Computed properties of YScB2S6 (R-3)

YScB2S6 was derived from LuScB2S6 (R-3; itself made from LuBO3 by substitution) by replacing Lu by Y.

Method
VASP relaxed the cell in r2SCAN, with PBE PAW potentials (B, S, Sc_sv, Y_sv), a 520 eV cutoff, Gaussian smearing of 0.02 eV. That geometry also served for the hybrid HSE06 (VASP). A copy was also relaxed with PBEsol (VASP) and the machine-learned potential PET-OMat-S+D3(BJ).

Computing times, on virtual CPUs of a shared Intel Xeon server
Method | k-points | One run
r2SCAN (VASP) | 5×5×5 | 4.2 min on 2 CPUs
PBEsol (VASP) | 5×5×5 | 2.6 min on 1 CPU
revTPSS (VASP) | 5×5×5 | 1.8 min on 8 CPUs
HSE06 (VASP) | 3×3×3 | 7.1 min on 4 CPUs
PET-OMat-S+D3(BJ) | n/a | under 1 s on 1 CPU
One run is the wall time to compute the 10-atom cell from scratch, at fixed geometry with those k-points, plus any analysis of its bands, orbitals and charges, which differs between methods.

The formation energy's elemental references include the S8 molecule.

Structure
The crystal is trigonal, R-3 (No. 148, hexagonal axes), with a = 6.068 Å, c = 19.390 Å. Its sites are B 6c (0, 0, 0.2458); S 18f (0.0134, 0.3055, 0.2470); Sc 3b (0, 0, 1/2); Y 3a (0, 0, 0). Y has 6 S at 2.76 Å; Sc has 6 S at 2.60 Å; B has 3 S at 1.81 Å.

Properties
Property | r2SCAN | HSE06 | PBEsol | PET-OMat-S+D3(BJ)
Band gap (eV) | 2.05 | 2.79 | 1.62 | n/a
Formation energy (eV/atom) | −1.339 | n/a | −1.139 | −1.244
Volume per atom (Å³) | 20.61 | n/a | 20.06 | 20.08
Bulk modulus (GPa) | n/a | n/a | n/a | 74
Harmonic-mean electron mass (m_e) | 0.997 | n/a | 0.879 | n/a
Harmonic-mean hole mass (m_e) | 0.65 | n/a | 0.59 | n/a

In r2SCAN the gap is indirect; the valence edge is mainly S p; the conduction edge is mainly Sc d.

Stability
At 0 K, PET-OMat-S+D3(BJ) finds no imaginary vibration in a supercell of 80 atoms.